Relaxed structures: W2MoSi6

Films of W2MoSi6 with (001) faces were cut to different thicknesses. Each has the bulk's composition, and bare surfaces. Indices refer to the conventional cell of the ordered crystal (Fmmm). On the tetragonal axes of the simpler crystal in which Mo and W aren't told apart, (001) is of the type {110}. The in-plane lattice was held at the bulk's, and all atoms relaxed.

W2MoSi6 (Fmmm), relaxed in PBEsol (Quantum ESPRESSO):
{"group": "Fmmm", "cell": {"a": 4.523, "b": 7.814, "c": 13.567}, "sites": [["Mo", "4a", 0, 0, 0], ["Si", "8h", 0, 0.1652, 0.5], ["Si", "16m", 0, 0.1653, 0.1664], ["W", "8i", 0, 0, 0.3336]]}

The (001) surface of W2MoSi6 (Fmmm), 6.8 Å film, relaxed in PBEsol (Quantum ESPRESSO):
9
Lattice="4.5143 -0.0003 0 -2.2485 3.9145 0 0 0 17.5191" pbc="T T F"
Si 2.236 1.318 6.474
Si 0.029 2.596 6.474
W 0 0 6.612
Si 3.398 0.646 8.76
Mo 1.133 1.957 8.76
Si -1.132 3.268 8.76
W 0 0 10.908
Si 2.236 1.318 11.045
Si 0.029 2.596 11.045

The (001) surface of W2MoSi6 (Fmmm), 13.6 Å film, relaxed in PBEsol (Quantum ESPRESSO):
18
Lattice="4.5143 -0.0003 0 -2.2485 3.9145 0 0 0 24.3085" pbc="T T F"
Si 2.223 1.326 6.471
Si 0.043 2.588 6.471
W 0 0 6.607
Si 3.397 0.646 8.74
Si -1.131 3.268 8.74
Mo 1.133 1.957 8.793
W 0 0 11.029
Si 2.259 1.305 11.015
Si 0.007 2.609 11.015
Si 3.389 0.651 13.294
W 1.133 1.957 13.28
Si -1.123 3.263 13.294
Mo 0 0 15.515
Si 2.25 1.31 15.569
Si 0.016 2.604 15.569
W 1.133 1.957 17.701
Si 3.424 0.631 17.838
Si -1.159 3.284 17.838

The (001) surface of W2MoSi6 (Fmmm), 20.4 Å film, relaxed in PBEsol (Quantum ESPRESSO):
27
Lattice="4.5143 -0.0003 0 -2.2485 3.9145 0 0 0 31.0979" pbc="T T F"
Si 2.224 1.325 6.473
Si 0.042 2.589 6.473
W 0 0 6.615
Si 3.396 0.647 8.742
Si -1.13 3.267 8.742
Mo 1.133 1.957 8.799
W 0 0 11.034
Si 2.258 1.306 11.014
Si 0.008 2.608 11.014
Si 3.392 0.649 13.287
W 1.133 1.957 13.295
Si -1.127 3.265 13.287
Mo 0 0 15.549
Si 2.254 1.308 15.549
Si 0.012 2.606 15.549
Si 3.392 0.649 17.811
W 1.133 1.957 17.803
Si -1.127 3.265 17.811
W 0 0 20.064
Si 2.258 1.306 20.084
Si 0.008 2.608 20.084
Mo 1.133 1.957 22.299
Si 3.396 0.647 22.356
Si -1.13 3.267 22.356
W 0 0 24.483
Si 2.224 1.325 24.625
Si 0.042 2.589 24.625
